Relaxed structures: CuIn

In CuIn, one In atom in 15 (next to 6 Cu and 6 In) was replaced by Ge, Hg or Pb. All runs used one cell of 30 atoms, in which the atoms and the lattice relaxed.

CuIn (C2/m), relaxed in r2SCAN:
{"group": "C2/m", "cell": {"a": 12.722, "b": 4.437, "c": 7.385, "beta": 124.18}, "sites": [["Cu", "2a", 0, 0, 0], ["Cu", "4i", 0.1164, 0, 0.7889], ["Cu", "4i", 0.2462, 0.5, 0.7762], ["In", "2d", 0, 0.5, 0.5], ["In", "4i", 0.1229, 0.5, 0.0066], ["In", "4i", 0.1528, 0, 0.4555]]}

CuIn (C2/m), relaxed in PBEsol:
{"group": "C2/m", "cell": {"a": 12.652, "b": 4.413, "c": 7.329, "beta": 124.08}, "sites": [["Cu", "2a", 0, 0, 0], ["Cu", "4i", 0.1169, 0, 0.7888], ["Cu", "4i", 0.2457, 0.5, 0.7782], ["In", "2d", 0, 0.5, 0.5], ["In", "4i", 0.1227, 0.5, 0.0078], ["In", "4i", 0.1524, 0, 0.4538]]}

CuIn (C2/m), relaxed in HSE06:
{"group": "C2/m", "cell": {"a": 12.866, "b": 4.467, "c": 7.438, "beta": 124.22}, "sites": [["Cu", "2a", 0, 0, 0], ["Cu", "4i", 0.1167, 0, 0.7874], ["Cu", "4i", 0.2457, 0.5, 0.7775], ["In", "2d", 0, 0.5, 0.5], ["In", "4i", 0.1218, 0.5, 0.0067], ["In", "4i", 0.1532, 0, 0.4549]]}

Ge substituting for In (next to 6 Cu and 6 In) in CuIn (C2/m), 1 in 15, relaxed in r2SCAN:
{"group": "C2/m", "cell": {"a": 12.699, "b": 13.274, "c": 7.407, "beta": 124.72}, "sites": [["Cu", "2a", 0, 0, 0], ["Cu", "4g", 0, 0.3324, 0], ["Cu", "4i", 0.1204, 0, 0.7958], ["Cu", "4i", 0.2359, 0.5, 0.7614], ["Cu", "8j", 0.1158, 0.3324, 0.7878], ["Cu", "8j", 0.2475, 0.1649, 0.7766], ["Ge", "2d", 0, 0.5, 0.5], ["In", "4h", 0, 0.1669, 0.5], ["In", "4i", 0.1174, 0.5, 0.9948], ["In", "4i", 0.1511, 0, 0.454], ["In", "8j", 0.1244, 0.1658, 0.0099], ["In", "8j", 0.15, 0.3365, 0.4526]]}

Ge substituting for In (next to 6 Cu and 6 In) in CuIn (C2/m), 1 in 15, relaxed in PBEsol:
{"group": "C2/m", "cell": {"a": 12.627, "b": 13.217, "c": 7.348, "beta": 124.65}, "sites": [["Cu", "2a", 0, 0, 0], ["Cu", "4g", 0, 0.3324, 0], ["Cu", "4i", 0.1207, 0, 0.796], ["Cu", "4i", 0.236, 0.5, 0.7632], ["Cu", "8j", 0.1158, 0.3326, 0.7868], ["Cu", "8j", 0.2471, 0.165, 0.7787], ["Ge", "2d", 0, 0.5, 0.5], ["In", "4h", 0, 0.1668, 0.5], ["In", "4i", 0.1173, 0.5, 0.9958], ["In", "4i", 0.1511, 0, 0.4534], ["In", "8j", 0.1242, 0.1659, 0.0107], ["In", "8j", 0.1502, 0.3363, 0.4517]]}

Ge substituting for In (next to 6 Cu and 6 In) in CuIn (C2/m), 1 in 15, relaxed in HSE06:
{"group": "C2/m", "cell": {"a": 12.846, "b": 13.371, "c": 7.466, "beta": 124.92}, "sites": [["Cu", "2a", 0, 0, 0], ["Cu", "4g", 0, 0.3323, 0], ["Cu", "4i", 0.1211, 0, 0.795], ["Cu", "4i", 0.2362, 0.5, 0.763], ["Cu", "8j", 0.1161, 0.3324, 0.7858], ["Cu", "8j", 0.2473, 0.1648, 0.778], ["Ge", "2d", 0, 0.5, 0.5], ["In", "4h", 0, 0.1667, 0.5], ["In", "4i", 0.1154, 0.5, 0.9924], ["In", "4i", 0.1513, 0, 0.4534], ["In", "8j", 0.1231, 0.1658, 0.0092], ["In", "8j", 0.1503, 0.337, 0.4518]]}

Hg substituting for In (next to 6 Cu and 6 In) in CuIn (C2/m), 1 in 15, relaxed in r2SCAN:
{"group": "C2/m", "cell": {"a": 12.732, "b": 13.276, "c": 7.363, "beta": 124.07}, "sites": [["Cu", "2a", 0, 0, 0], ["Cu", "4g", 0, 0.3338, 0], ["Cu", "4i", 0.1164, 0, 0.7883], ["Cu", "4i", 0.2472, 0.5, 0.7785], ["Cu", "8j", 0.1167, 0.3321, 0.7886], ["Cu", "8j", 0.2461, 0.1657, 0.7765], ["Hg", "2d", 0, 0.5, 0.5], ["In", "4h", 0, 0.1669, 0.5], ["In", "4i", 0.1212, 0.5, 0.9999], ["In", "4i", 0.1531, 0, 0.4559], ["In", "8j", 0.1235, 0.1669, 0.0084], ["In", "8j", 0.152, 0.3349, 0.4548]]}

Hg substituting for In (next to 6 Cu and 6 In) in CuIn (C2/m), 1 in 15, relaxed in PBEsol:
{"group": "C2/m", "cell": {"a": 12.668, "b": 13.201, "c": 7.311, "beta": 124.05}, "sites": [["Cu", "2a", 0, 0, 0], ["Cu", "4g", 0, 0.3337, 0], ["Cu", "4i", 0.117, 0, 0.7885], ["Cu", "4i", 0.2468, 0.5, 0.7797], ["Cu", "8j", 0.117, 0.3322, 0.7877], ["Cu", "8j", 0.2457, 0.1657, 0.7782], ["Hg", "2d", 0, 0.5, 0.5], ["In", "4h", 0, 0.167, 0.5], ["In", "4i", 0.1208, 0.5, 0.0001], ["In", "4i", 0.1524, 0, 0.4543], ["In", "8j", 0.1233, 0.167, 0.0094], ["In", "8j", 0.1518, 0.3353, 0.4532]]}

Hg substituting for In (next to 6 Cu and 6 In) in CuIn (C2/m), 1 in 15, relaxed in HSE06:
{"group": "C2/m", "cell": {"a": 12.889, "b": 13.375, "c": 7.419, "beta": 124.28}, "sites": [["Cu", "2a", 0, 0, 0], ["Cu", "4g", 0, 0.3337, 0], ["Cu", "4i", 0.1165, 0, 0.7866], ["Cu", "4i", 0.247, 0.5, 0.7799], ["Cu", "8j", 0.1167, 0.3323, 0.7865], ["Cu", "8j", 0.2459, 0.1657, 0.7779], ["Hg", "2d", 0, 0.5, 0.5], ["In", "4h", 0, 0.167, 0.5], ["In", "4i", 0.1195, 0.5, 0.9984], ["In", "4i", 0.1537, 0, 0.4559], ["In", "8j", 0.1222, 0.167, 0.0077], ["In", "8j", 0.1527, 0.335, 0.4549]]}

Pb substituting for In (next to 6 Cu and 6 In) in CuIn (C2/m), 1 in 15, relaxed in r2SCAN:
{"group": "C2/m", "cell": {"a": 12.726, "b": 13.408, "c": 7.439, "beta": 124.08}, "sites": [["Cu", "2a", 0, 0, 0], ["Cu", "4g", 0, 0.3335, 0], ["Cu", "4i", 0.1159, 0, 0.7877], ["Cu", "4i", 0.2485, 0, 0.2154], ["Cu", "8j", 0.12, 0.33, 0.7986], ["Cu", "8j", 0.2464, 0.167, 0.7757], ["In", "4h", 0, 0.1662, 0.5], ["In", "4i", 0.1251, 0.5, 0.0144], ["In", "4i", 0.1533, 0, 0.4548], ["In", "8j", 0.1223, 0.1661, 0.0064], ["In", "8j", 0.1518, 0.3303, 0.4541], ["Pb", "2d", 0, 0.5, 0.5]]}

Pb substituting for In (next to 6 Cu and 6 In) in CuIn (C2/m), 1 in 15, relaxed in PBEsol:
{"group": "C2/m", "cell": {"a": 12.648, "b": 13.353, "c": 7.37, "beta": 123.94}, "sites": [["Cu", "2a", 0, 0, 0], ["Cu", "4g", 0, 0.3336, 0], ["Cu", "4i", 0.1159, 0, 0.7868], ["Cu", "4i", 0.249, 0, 0.2124], ["Cu", "8j", 0.1202, 0.3302, 0.7976], ["Cu", "8j", 0.2458, 0.167, 0.7776], ["In", "4h", 0, 0.1658, 0.5], ["In", "4i", 0.1252, 0.5, 0.0161], ["In", "4i", 0.1536, 0, 0.4534], ["In", "8j", 0.1221, 0.1662, 0.0076], ["In", "8j", 0.1515, 0.3301, 0.4527], ["Pb", "2d", 0, 0.5, 0.5]]}

Pb substituting for In (next to 6 Cu and 6 In) in CuIn (C2/m), 1 in 15, relaxed in HSE06:
{"group": "C2/m", "cell": {"a": 12.892, "b": 13.502, "c": 7.492, "beta": 124.32}, "sites": [["Cu", "2a", 0, 0, 0], ["Cu", "4g", 0, 0.3333, 0], ["Cu", "4i", 0.1167, 0, 0.7862], ["Cu", "4i", 0.2492, 0, 0.2147], ["Cu", "8j", 0.1204, 0.3303, 0.7966], ["Cu", "8j", 0.2461, 0.1669, 0.7767], ["In", "4h", 0, 0.1664, 0.5], ["In", "4i", 0.1235, 0.5, 0.0138], ["In", "4i", 0.1534, 0, 0.4538], ["In", "8j", 0.1208, 0.1661, 0.0053], ["In", "8j", 0.1522, 0.3306, 0.4535], ["Pb", "2d", 0, 0.5, 0.5]]}
